Relaxed structures: Pt3TeS2Se3

Sheets with different numbers of layers were taken from layered Pt3TeS2Se3, stacked as in the bulk. Each sheet stands free in vacuum, and its atoms and in-plane lattice relaxed.

A sheet of Pt3TeS2Se3 (Cm), 1 layer, relaxed in r2SCAN+D3(BJ):
9
Lattice="3.675 0 0 -1.8375 9.5481 0 0 0 15.7504" pbc="T T F"
Se 1.838 1.025 6.447
S 1.838 7.433 6.531
Se 0 4.28 6.553
Pt 1.838 3.147 7.839
Pt 0 6.457 7.812
Pt 1.838 9.495 7.765
S 0 8.526 8.984
Se 0 2.034 9.122
Te 1.838 5.344 9.32

A sheet of Pt3TeS2Se3 (Cm), 1 layer, relaxed in rVV10:
9
Lattice="3.744 0 0 -1.872 9.7296 0 0 0 15.7504" pbc="T T F"
Se 1.872 1.045 6.421
Se 0 4.364 6.524
S 1.872 7.573 6.511
Pt 1.872 3.208 7.838
Pt 0 6.581 7.811
Pt 1.872 9.673 7.765
S 0 8.687 9.005
Se 0 2.072 9.148
Te 1.872 5.446 9.351

A sheet of Pt3TeS2Se3 (Cm), 2 layers, relaxed in r2SCAN+D3(BJ):
18
Lattice="3.6923 0 0 -1.8462 9.5883 0 0 0 20.963" pbc="T T F"
Se 1.846 1.032 6.347
Se 0 4.299 6.443
S 1.846 7.485 6.405
Pt 1.846 3.162 7.734
Pt 0 6.5 7.683
Pt 1.846 9.542 7.658
S 0 8.566 8.859
Se 0 2.047 9.003
Te 1.846 5.386 9.156
Se 0 4.216 11.807
S 1.846 1.096 11.891
Se 1.846 7.541 11.874
Pt 0 0.118 13.149
Pt 1.846 3.157 13.114
Pt 0 6.383 13.134
S 0 2.191 14.342
Se 1.846 5.279 14.429
Te 0 8.571 14.632

A sheet of Pt3TeS2Se3 (Cm), 2 layers, relaxed in rVV10:
18
Lattice="3.7708 0 0 -1.8854 9.7905 0 0 0 20.963" pbc="T T F"
Se 1.885 1.046 6.363
Se 0 4.391 6.441
S 1.885 7.649 6.418
Pt 0 6.641 7.708
Pt 1.885 9.74 7.701
Pt 1.885 3.228 7.762
S 0 8.74 8.918
Se 0 2.093 9.064
Te 1.885 5.502 9.201
S 1.885 1.121 11.835
Se 0 4.303 11.757
Se 1.885 7.702 11.813
Pt 0 0.124 13.111
Pt 1.885 3.218 13.085
Pt 0 6.52 13.103
S 0 2.233 14.333
Se 1.885 5.389 14.424
Te 0 8.757 14.623

A sheet of Pt3TeS2Se3 (Cm), 3 layers, relaxed in r2SCAN+D3(BJ):
27
Lattice="3.7002 0 0 -1.8501 9.6071 0 0 0 26.1756" pbc="T T F"
Se 1.85 1.037 6.296
Se 0 4.313 6.388
S 1.85 7.505 6.355
Pt 0 6.518 7.628
Pt 1.85 9.565 7.604
Pt 1.85 3.172 7.676
S 0 8.586 8.801
Se 0 2.058 8.941
Te 1.85 5.4 9.093
Se 0 4.234 11.705
S 1.85 1.123 11.763
Se 1.85 7.564 11.763
Pt 0 0.14 13.023
Pt 1.85 3.177 13.009
Pt 0 6.404 13.032
S 0 2.205 14.223
Se 1.85 5.297 14.317
Te 0 8.616 14.476
Se 1.85 1.168 17.143
Se 1.85 7.446 17.083
S 0 4.324 17.158
Pt 0 0.011 18.401
Pt 1.85 3.341 18.41
Pt 0 6.385 18.383
S 1.85 5.414 19.605
Se 0 8.513 19.694
Te 0 2.205 19.89

A sheet of Pt3TeS2Se3 (Cm), 3 layers, relaxed in rVV10:
27
Lattice="3.7833 0 0 -1.8917 9.819 0 0 0 26.1756" pbc="T T F"
Se 1.892 1.042 6.344
Se 0 4.403 6.418
S 1.892 7.668 6.402
Pt 1.892 3.234 7.733
Pt 0 6.658 7.686
Pt 1.892 9.764 7.679
S 0 8.761 8.892
Se 0 2.1 9.03
Te 1.892 5.512 9.167
S 1.892 1.154 11.732
Se 0 4.318 11.692
Se 1.892 7.726 11.725
Pt 0 0.146 13.006
Pt 1.892 3.237 13.017
Pt 0 6.542 13.03
S 0 2.241 14.25
Se 1.892 5.412 14.349
Te 0 8.81 14.481
Se 1.892 7.62 17.007
Se 1.892 1.205 17.057
S 0 4.433 17.073
Pt 0 0.025 18.345
Pt 1.892 3.43 18.342
Pt 0 6.532 18.326
S 1.892 5.54 19.565
Se 0 8.709 19.662
Te 0 2.272 19.851
